Relaxed structures: Ba3Ru2O7

A uniaxial stress strained Ba3Ru2O7 along [001]. Positive strain is tensile. Indices refer to the conventional cell of the ordered crystal (I4/mmm). The atoms and the rest of the lattice relaxed, so that the only stress is the imposed one.

Ba3Ru2O7 (I4/mmm), spin-polarized, relaxed in PBEsol (VASP) (doubtful):
{"group": "I4/mmm", "cell": {"a": 3.949, "c": 21.322}, "sites": [["Ba", "2b", 0, 0, 0.5], ["Ba", "4e", 0, 0, 0.3153], ["O", "2a", 0, 0, 0], ["O", "4e", 0, 0, 0.1905], ["O", "8g", 0, 0.5, 0.0957], ["Ru", "4e", 0, 0, 0.0959]]}

Ba3Ru2O7 (I4/mmm), -2% uniaxial strain along [001], spin-polarized, relaxed in PBEsol (VASP):
{"group": "I4/mmm", "cell": {"a": 3.992, "c": 20.893}, "sites": [["Ba", "2b", 0, 0, 0.5], ["Ba", "4e", 0, 0, 0.3161], ["O", "2a", 0, 0, 0], ["O", "4e", 0, 0, 0.1905], ["O", "8g", 0, 0.5, 0.0953], ["Ru", "4e", 0, 0, 0.0955]]}

Ba3Ru2O7 (I4/mmm), -1% uniaxial strain along [001], spin-polarized, relaxed in PBEsol (VASP):
{"group": "I4/mmm", "cell": {"a": 3.973, "c": 21.107}, "sites": [["Ba", "2b", 0, 0, 0.5], ["Ba", "4e", 0, 0, 0.3159], ["O", "2a", 0, 0, 0], ["O", "4e", 0, 0, 0.1903], ["O", "8g", 0, 0.5, 0.0954], ["Ru", "4e", 0, 0, 0.0955]]}

Ba3Ru2O7 (I4/mmm), +1% uniaxial strain along [001], spin-polarized, relaxed in PBEsol (VASP):
{"group": "I4/mmm", "cell": {"a": 3.936, "c": 21.533}, "sites": [["Ba", "2b", 0, 0, 0.5], ["Ba", "4e", 0, 0, 0.3153], ["O", "2a", 0, 0, 0], ["O", "4e", 0, 0, 0.1902], ["O", "8g", 0, 0.5, 0.0957], ["Ru", "4e", 0, 0, 0.096]]}

Ba3Ru2O7 (I4/mmm), +2% uniaxial strain along [001], spin-polarized, relaxed in PBEsol (VASP) (doubtful):
{"group": "I4/mmm", "cell": {"a": 3.928, "c": 21.746}, "sites": [["Ba", "2b", 0, 0, 0.5], ["Ba", "4e", 0, 0, 0.3156], ["O", "2a", 0, 0, 0], ["O", "4e", 0, 0, 0.1895], ["O", "8g", 0, 0.5, 0.0956], ["Ru", "4e", 0, 0, 0.0958]]}

Ba3Ru2O7 (I4/mmm), +2% uniaxial strain along [001], other dimensions held, spin-polarized, relaxed in PBEsol (VASP):
{"group": "I4/mmm", "cell": {"a": 3.949, "c": 21.746}, "sites": [["Ba", "2b", 0, 0, 0.5], ["Ba", "4e", 0, 0, 0.316], ["O", "2a", 0, 0, 0], ["O", "4e", 0, 0, 0.1892], ["O", "8g", 0, 0.5, 0.0954], ["Ru", "4e", 0, 0, 0.0956]]}
